Relaxed structures: CdBiS2Cl

Films of CdBiS2Cl with (001) faces were cut to different thicknesses. Each has the bulk's composition, and bare surfaces. The in-plane lattice was held at the bulk's, and all atoms relaxed.

CdBiS2Cl (Pnma), relaxed in PBEsol (GPAW):
{"group": "Pnma", "cell": {"a": 9.362, "b": 3.952, "c": 12.505}, "sites": [["Bi", "4c", 0.2006, 0.75, 0.5228], ["Cd", "4c", 0.003, 0.25, 0.7605], ["Cl", "4c", 0.0719, 0.75, 0.8945], ["S", "4c", 0.0529, 0.25, 0.3891], ["S", "4c", 0.2483, 0.25, 0.6679]]}

The (001) surface of CdBiS2Cl (Pnma), 6.3 Å film, relaxed in PBEsol (GPAW):
10
Lattice="9.3619 0 0 0 3.9523 0 0 0 18.6924" pbc="T T F"
S 4.84 0.988 6.923
Bi 2.233 0.988 7.014
Cl 9.004 0.988 8.037
Cd 5.119 2.964 8.491
S 2.465 2.964 8.706
S 7.146 2.964 9.986
Cd 0.438 2.964 10.202
Cl 4.323 0.988 10.655
Bi 6.914 0.988 11.679
S 0.159 0.988 11.769

The (001) surface of CdBiS2Cl (Pnma), 12.5 Å film, relaxed in PBEsol (GPAW):
20
Lattice="9.3619 0 0 0 3.9523 0 0 0 24.9527" pbc="T T F"
Bi 2.532 0.988 6.988
Cl 8.667 0.988 7.383
S 4.934 0.988 7.606
S 2.072 2.964 8.633
Cd 8.89 2.964 9.07
Cd 4.758 2.964 9.354
S 6.943 2.964 10.558
S 0.421 0.988 11.063
Cl 3.9 0.988 11.066
Bi 7.523 0.988 12.405
Bi 1.839 2.964 12.548
Cl 5.462 2.964 13.887
S 8.941 2.964 13.889
S 2.419 0.988 14.394
Cd 4.604 0.988 15.599
Cd 0.472 0.988 15.883
S 7.289 0.988 16.319
S 4.428 2.964 17.347
Cl 0.695 2.964 17.569
Bi 6.83 2.964 17.965

The (001) surface of CdBiS2Cl (Pnma), 18.8 Å film, relaxed in PBEsol (GPAW):
30
Lattice="9.3619 0 0 0 3.9523 0 0 0 31.213" pbc="T T F"
Bi 2.648 0.988 6.949
Cl 8.796 0.988 7.423
S 5.043 0.988 7.588
S 2.205 2.964 8.596
Cd 9.056 2.964 9.116
Cd 4.824 2.964 9.344
S 7.03 2.964 10.509
S 0.524 0.988 11.105
Cl 3.965 0.988 11.055
Bi 7.584 0.988 12.317
Bi 1.941 2.964 12.71
Cl 5.4 2.964 13.758
S 8.95 2.964 13.901
S 2.39 0.988 14.563
Cd 4.795 0.988 15.439
Cd 0.114 0.988 15.774
S 7.071 0.988 16.65
S 4.269 2.964 17.312
Cl 0.719 2.964 17.455
Bi 6.622 2.964 18.503
Bi 2.903 0.988 18.896
S 5.205 0.988 20.108
Cl 8.646 0.988 20.158
S 2.349 2.964 20.704
Cd 0.143 2.964 21.869
Cd 4.375 2.964 22.097
S 6.886 2.964 22.617
S 0.362 0.988 23.625
Cl 4.115 0.988 23.79
Bi 7.329 0.988 24.265
